Relaxed structures: Hf2ZrTiO8

One point defect at a time was put into Hf2ZrTiO8: Hf vacancy; Ti-on-Hf antisite. The perfect cell has 24 atoms. Its lattice was held, and the atoms relaxed.

A neutral Hf vacancy in Hf2ZrTiO8 (P-42m), 24-atom cell, spin-polarized, relaxed in PBE (Quantum ESPRESSO):
{"group": "F222", "cell": {"a": 10.179, "b": 10.19, "c": 10.19}, "sites": [["Hf", "4c", 0.25, 0.25, 0.25], ["Hf", "8e", 0.247, 0, 0.5], ["O", "16k", 0.0884, 0.085, 0.8665], ["O", "16k", 0.1177, 0.1165, 0.3463], ["O", "16k", 0.1254, 0.1249, 0.6038], ["O", "16k", 0.1543, 0.1545, 0.0906], ["Ti", "8g", 0, 0, 0.2736], ["Zr", "8f", 0, 0.2453, 0.5]]}

A neutral Ti-on-Hf antisite in Hf2ZrTiO8 (P-42m), 24-atom cell, relaxed in PBE (Quantum ESPRESSO):
{"group": "F222", "cell": {"a": 10.179, "b": 10.19, "c": 10.19}, "sites": [["Hf", "4c", 0.25, 0.25, 0.25], ["Hf", "8e", 0.2479, 0, 0], ["O", "16k", 0.0995, 0.0977, 0.8696], ["O", "16k", 0.1021, 0.1001, 0.3675], ["O", "16k", 0.1492, 0.1494, 0.1094], ["O", "16k", 0.1537, 0.1538, 0.6184], ["Ti", "4d", 0.25, 0.25, 0.75], ["Ti", "8g", 0, 0, 0.2486], ["Zr", "8f", 0, 0.2477, 0]]}
